Relaxed structures: Mg4Rh2SnGe

Films of Mg4Rh2SnGe with (11-20) faces were cut to different thicknesses. Each has the bulk's composition, and bare surfaces. The in-plane lattice was held at the bulk's, and all atoms relaxed.

Mg4Rh2SnGe (P-6m2), relaxed in PBEsol:
{"group": "P-6m2", "cell": {"a": 4.395, "c": 8.657}, "sites": [["Ge", "1f", "2/3", "1/3", 0.5], ["Mg", "2g", 0, 0, 0.3328], ["Mg", "2h", "1/3", "2/3", 0.1754], ["Rh", "1a", 0, 0, 0], ["Rh", "1d", "1/3", "2/3", 0.5], ["Sn", "1e", "2/3", "1/3", 0]]}

The (11-20) surface of Mg4Rh2SnGe (P-6m2), 4.4 Å film, relaxed in r2SCAN:
16
Lattice="8.7252 0 0 0 7.6269 0 0 0 15.1978" pbc="T T F"
Sn 0 5.835 6.036
Mg 2.748 3.857 6.406
Mg 5.977 3.857 6.406
Mg 1.561 1.189 6.464
Mg 7.164 1.189 6.464
Ge 4.363 6.959 6.486
Rh 4.363 1.62 6.952
Rh 0 3.459 6.981
Rh 4.363 5.434 8.246
Rh 0 7.273 8.217
Ge 4.363 3.145 8.712
Mg 1.561 5.003 8.734
Mg 7.164 5.003 8.734
Mg 2.748 0.043 8.791
Mg 5.977 0.043 8.791
Sn 0 2.022 9.162

The (11-20) surface of Mg4Rh2SnGe (P-6m2), 4.4 Å film, relaxed in PBEsol:
16
Lattice="8.6568 0 0 0 7.6128 0 0 0 15.1978" pbc="T T F"
Sn 0 5.847 6.042
Mg 2.726 3.86 6.403
Mg 5.931 3.86 6.403
Mg 1.557 1.179 6.453
Mg 7.1 1.179 6.453
Ge 4.328 6.924 6.458
Rh 4.328 1.602 6.958
Rh 0 3.462 6.971
Rh 4.328 5.408 8.24
Rh 0 7.268 8.227
Ge 4.328 3.118 8.74
Mg 1.557 4.985 8.745
Mg 7.1 4.985 8.745
Mg 2.726 0.054 8.795
Mg 5.931 0.054 8.795
Sn 0 2.04 9.156

The (11-20) surface of Mg4Rh2SnGe (P-6m2), 6.6 Å film, relaxed in r2SCAN:
24
Lattice="8.7252 0 0 0 7.6269 0 0 0 17.3956" pbc="T T F"
Mg 1.572 1.221 6.261
Mg 7.153 1.221 6.261
Sn 0 6.23 6.297
Mg 2.796 3.857 6.455
Mg 5.929 3.857 6.455
Rh 0 3.665 6.584
Rh 4.363 1.368 6.743
Ge 4.363 6.541 6.698
Mg 2.817 0.127 8.698
Mg 5.909 0.127 8.698
Sn 0 2.333 8.698
Ge 4.363 2.679 8.698
Mg 1.465 5.082 8.698
Rh 4.363 5.129 8.698
Mg 7.261 5.082 8.698
Rh 0 7.418 8.698
Rh 4.363 1.368 10.652
Ge 4.363 6.541 10.697
Rh 0 3.665 10.812
Mg 2.796 3.857 10.941
Mg 5.929 3.857 10.941
Mg 1.572 1.221 11.134
Mg 7.153 1.221 11.134
Sn 0 6.23 11.099

The (11-20) surface of Mg4Rh2SnGe (P-6m2), 6.6 Å film, relaxed in PBEsol:
24
Lattice="8.6568 0 0 0 7.6128 0 0 0 17.3956" pbc="T T F"
Mg 1.57 1.217 6.258
Mg 7.087 1.217 6.258
Sn 0 6.21 6.302
Mg 2.774 3.857 6.437
Mg 5.883 3.857 6.437
Rh 0 3.649 6.585
Rh 4.328 1.378 6.745
Ge 4.328 6.54 6.684
Mg 2.785 0.128 8.698
Mg 5.871 0.128 8.698
Sn 0 2.311 8.698
Ge 4.328 2.698 8.698
Mg 1.469 5.052 8.698
Rh 4.328 5.14 8.698
Mg 7.188 5.052 8.698
Rh 0 7.384 8.698
Rh 4.328 1.378 10.65
Ge 4.328 6.54 10.712
Rh 0 3.649 10.811
Mg 2.774 3.857 10.958
Mg 5.883 3.857 10.958
Mg 1.57 1.217 11.138
Mg 7.087 1.217 11.138
Sn 0 6.21 11.093

The (11-20) surface of Mg4Rh2SnGe (P-6m2), 8.8 Å film, relaxed in r2SCAN:
32
Lattice="8.7252 0 0 0 7.6269 0 0 0 19.5934" pbc="T T F"
Sn 0 5.981 5.899
Mg 1.639 0.985 6.351
Mg 7.086 0.985 6.351
Mg 2.81 3.653 6.471
Mg 5.915 3.653 6.471
Rh 0 3.521 6.642
Ge 4.363 6.716 6.719
Rh 4.363 1.432 6.87
Rh 0 0.032 8.298
Mg 1.51 5.315 8.319
Mg 7.215 5.315 8.319
Rh 4.363 5.06 8.51
Mg 2.806 0.24 8.901
Mg 5.919 0.24 8.901
Ge 4.363 2.575 8.943
Sn 0 2.601 8.978
Sn 0 6.415 10.615
Mg 2.806 4.053 10.692
Mg 5.919 4.053 10.692
Ge 4.363 6.388 10.651
Rh 4.363 1.247 11.083
Mg 1.51 1.502 11.275
Mg 7.215 1.502 11.275
Rh 0 3.845 11.296
Rh 4.363 5.245 12.724
Ge 4.363 2.902 12.874
Rh 0 7.335 12.951
Mg 2.81 7.466 13.122
Mg 5.915 7.466 13.122
Mg 1.639 4.799 13.243
Mg 7.086 4.799 13.243
Sn 0 2.168 13.694

The (11-20) surface of Mg4Rh2SnGe (P-6m2), 8.8 Å film, relaxed in PBEsol:
32
Lattice="8.6568 0 0 0 7.6128 0 0 0 19.5934" pbc="T T F"
Sn 0 5.994 5.952
Mg 1.619 1.028 6.358
Mg 7.038 1.028 6.358
Mg 2.795 3.678 6.45
Mg 5.862 3.678 6.45
Rh 0 3.527 6.643
Ge 4.328 6.678 6.706
Rh 4.328 1.422 6.854
Rh 0 7.611 8.304
Mg 1.509 5.263 8.357
Mg 7.148 5.263 8.357
Rh 4.328 5.069 8.543
Mg 2.785 0.217 8.876
Mg 5.872 0.217 8.876
Ge 4.328 2.585 8.917
Sn 0 2.569 8.964
Sn 0 6.375 10.629
Mg 2.785 4.024 10.718
Mg 5.872 4.024 10.718
Ge 4.328 6.392 10.676
Rh 4.328 1.263 11.05
Mg 1.509 1.457 11.236
Mg 7.148 1.457 11.236
Rh 0 3.805 11.289
Rh 4.328 5.228 12.74
Ge 4.328 2.872 12.887
Rh 0 7.334 12.95
Mg 2.795 7.484 13.143
Mg 5.862 7.484 13.143
Mg 1.619 4.834 13.235
Mg 7.038 4.834 13.235
Sn 0 2.188 13.641

The (11-20) surface of Mg4Rh2SnGe (P-6m2), 11.0 Å film, relaxed in r2SCAN:
40
Lattice="8.7252 0 0 0 7.6269 0 0 0 21.7912" pbc="T T F"
Sn 0 6.109 6.143
Mg 1.624 1.087 6.405
Mg 7.101 1.087 6.405
Rh 0 3.578 6.476
Mg 2.816 3.768 6.508
Mg 5.91 3.768 6.508
Ge 4.363 6.567 6.674
Rh 4.363 1.347 6.872
Rh 0 7.569 8.473
Mg 1.457 5.156 8.617
Mg 7.268 5.156 8.617
Sn 0 2.515 8.705
Rh 4.363 5.13 8.685
Mg 2.886 0.029 8.814
Mg 5.839 0.029 8.814
Ge 4.363 2.663 8.828
Rh 4.363 1.323 10.896
Mg 1.52 1.385 10.896
Mg 7.206 1.385 10.896
Rh 0 3.862 10.896
Mg 2.856 3.962 10.896
Mg 5.869 3.962 10.896
Ge 4.363 6.348 10.896
Sn 0 6.48 10.896
Mg 2.886 0.029 12.978
Mg 5.839 0.029 12.978
Ge 4.363 2.663 12.963
Sn 0 2.515 13.086
Rh 4.363 5.13 13.106
Mg 1.457 5.156 13.174
Mg 7.268 5.156 13.174
Rh 0 7.569 13.318
Rh 4.363 1.347 14.92
Ge 4.363 6.567 15.117
Rh 0 3.578 15.315
Mg 2.816 3.768 15.283
Mg 5.91 3.768 15.283
Mg 1.624 1.087 15.386
Mg 7.101 1.087 15.386
Sn 0 6.109 15.648

The (11-20) surface of Mg4Rh2SnGe (P-6m2), 11.0 Å film, relaxed in PBEsol:
40
Lattice="8.6568 0 0 0 7.6128 0 0 0 21.7912" pbc="T T F"
Sn 0 6.11 6.158
Mg 1.612 1.098 6.398
Mg 7.045 1.098 6.398
Rh 0 3.582 6.484
Mg 2.793 3.772 6.492
Mg 5.864 3.772 6.492
Ge 4.328 6.544 6.665
Rh 4.328 1.343 6.867
Rh 0 7.542 8.486
Mg 1.459 5.132 8.62
Mg 7.197 5.132 8.62
Sn 0 2.497 8.705
Rh 4.328 5.123 8.7
Mg 2.852 0.031 8.802
Mg 5.805 0.031 8.802
Ge 4.328 2.66 8.825
Rh 4.328 1.323 10.896
Mg 1.519 1.377 10.896
Mg 7.138 1.377 10.896
Rh 0 3.841 10.896
Mg 2.83 3.954 10.896
Mg 5.826 3.954 10.896
Ge 4.328 6.356 10.896
Sn 0 6.454 10.896
Mg 2.852 0.031 12.989
Mg 5.805 0.031 12.989
Ge 4.328 2.66 12.966
Sn 0 2.497 13.086
Rh 4.328 5.123 13.091
Mg 1.459 5.132 13.172
Mg 7.197 5.132 13.172
Rh 0 7.542 13.306
Rh 4.328 1.343 14.924
Ge 4.328 6.544 15.126
Rh 0 3.582 15.307
Mg 2.793 3.772 15.299
Mg 5.864 3.772 15.299
Mg 1.612 1.098 15.393
Mg 7.045 1.098 15.393
Sn 0 6.11 15.634
